Relaxed structures: WFeCo2Sb2

One point defect at a time was put into WFeCo2Sb2: Co vacancy (next to 2 Fe, 5 Sb and 4 W); Sb vacancy (next to 5 Co, 4 Fe and 2 W). The perfect cell has 24 atoms. Its lattice was held, and the atoms relaxed.

WFeCo2Sb2 (Pmma), spin-polarized, relaxed in PBEsol (VASP):
{"group": "Pmma", "cell": {"a": 5.299, "b": 4.317, "c": 7.524}, "sites": [["Co", "2e", 0.25, 0, 0.6648], ["Co", "2f", 0.25, 0.5, 0.1646], ["Fe", "2a", 0, 0, 0], ["Sb", "2e", 0.25, 0, 0.3237], ["Sb", "2f", 0.25, 0.5, 0.8395], ["W", "2d", 0, 0.5, 0.5]]}

A neutral Co vacancy (next to 2 Fe, 5 Sb and 4 W) in WFeCo2Sb2 (Pmma), 24-atom cell, spin-polarized, relaxed in PBEsol (VASP):
{"group": "Cmm2", "cell": {"a": 8.634, "b": 10.599, "c": 7.524}, "sites": [["Co", "2b", 0, 0.5, 0.3167], ["Co", "4c", 0.25, 0.25, 0.1681], ["Co", "4d", 0.2491, 0.5, 0.8456], ["Co", "4e", 0, 0.2469, 0.6563], ["Fe", "4e", 0, 0.1249, 0.9887], ["Fe", "4e", 0, 0.3802, 0.0004], ["Sb", "2a", 0, 0, 0.6644], ["Sb", "2b", 0, 0.5, 0.6752], ["Sb", "4c", 0.25, 0.25, 0.8411], ["Sb", "4d", 0.2269, 0, 0.1734], ["Sb", "4e", 0, 0.2553, 0.3215], ["W", "8f", 0.2474, 0.3766, 0.5046]]}

A neutral Sb vacancy (next to 5 Co, 4 Fe and 2 W) in WFeCo2Sb2 (Pmma), 24-atom cell, spin-polarized, relaxed in PBEsol (VASP):
{"group": "Cmm2", "cell": {"a": 8.634, "b": 10.599, "c": 7.524}, "sites": [["Co", "2a", 0, 0, 0.9842], ["Co", "2b", 0, 0.5, 0.8488], ["Co", "4c", 0.25, 0.25, 0.6527], ["Co", "4d", 0.147, 0, 0.257], ["Co", "4e", 0, 0.1887, 0.1759], ["Fe", "8f", 0.2498, 0.3798, 0.9923], ["Sb", "2b", 0, 0.5, 0.1758], ["Sb", "4c", 0.25, 0.25, 0.3147], ["Sb", "4d", 0.2488, 0.5, 0.6703], ["Sb", "4e", 0, 0.2519, 0.8503], ["W", "4e", 0, 0.1226, 0.5145], ["W", "4e", 0, 0.3744, 0.4953]]}
